Computed properties of Yb4H4BrCl3 (I4mm)

Yb4H4BrCl3 was derived from YbHCl (P4/nmm) by replacing 25% of the Cl by Br in an ordered pattern.

We optimised the atoms and lattice with plane-wave HSE06 in our DFT code, keeping the symmetry. We then ran TPSS (VASP) on the result. For comparison we relaxed it with r2SCAN (our DFT code).

Computing times, on virtual CPUs of a shared Intel Xeon server
Method | k-points | One run
HSE06 (our DFT code) | 3×3×3 | 3.1 min on 2 CPUs
r2SCAN (our DFT code) | 5×5×5 | 3.7 min on 1 CPU
TPSS (VASP) | 5×5×5 | not given
One run is the wall time to compute the 12-atom cell from scratch, at fixed geometry with those k-points, plus any analysis of its bands, orbitals and charges, which differs between methods. Semilocal runs correct the energies, forces and stresses of HSE06 (our DFT code) for a coarse k-mesh, and a single run's time leaves them out.

The formation energy's elemental references include the Br2 molecule. TPSS: The 4f electrons are frozen in the core as in Yb2+, so there are no 4f levels or moments. The HSE06 k-mesh is coarse, which can put its gap about 0.05 eV off.

The crystal is tetragonal (I4mm). Its primitive cell in fractional coordinates:
a, b, c = 5.353, 5.353, 8.716 Å; α, β, γ = 107.88°, 107.88°, 90°
H 0.0021 0.0021 0.0019
H 0.4998 0.4998 0.0019
H 0.0021 0.4998 0.0019
H 0.4998 0.0021 0.0019
Br 0.0781 0.0781 0.6561
Cl 0.5924 0.5924 0.6848
Cl 0.4088 0.9088 0.3176
Cl 0.9088 0.4088 0.3176
Yb 0.837 0.837 0.174
Yb 0.3371 0.3371 0.1743
Yb 0.667 0.167 0.834
Yb 0.167 0.667 0.834

At 0 K, PBEsol in our DFT code finds no imaginary vibration at the zone centre. Its HSE06 energy of mixing from YbHCl and YbHBr in the P4/nmm structure is +6 meV/atom.

Band gap (eV): HSE06 gives 2.83, r2SCAN gives 0.70, TPSS gives 4.55
Formation energy (eV/atom): HSE06 gives −1.547, r2SCAN gives −1.650
Volume per atom (Å³): HSE06 gives 18.75, r2SCAN gives 17.23
Bulk modulus (GPa): HSE06 gives 18, r2SCAN gives 29
Harmonic-mean electron mass (m_e): r2SCAN gives 0.605

In HSE06 the gap is nearly direct in this ordered cell. The machine-learned potential PET-OMat-S has no result, as it relaxes the crystal to another structure.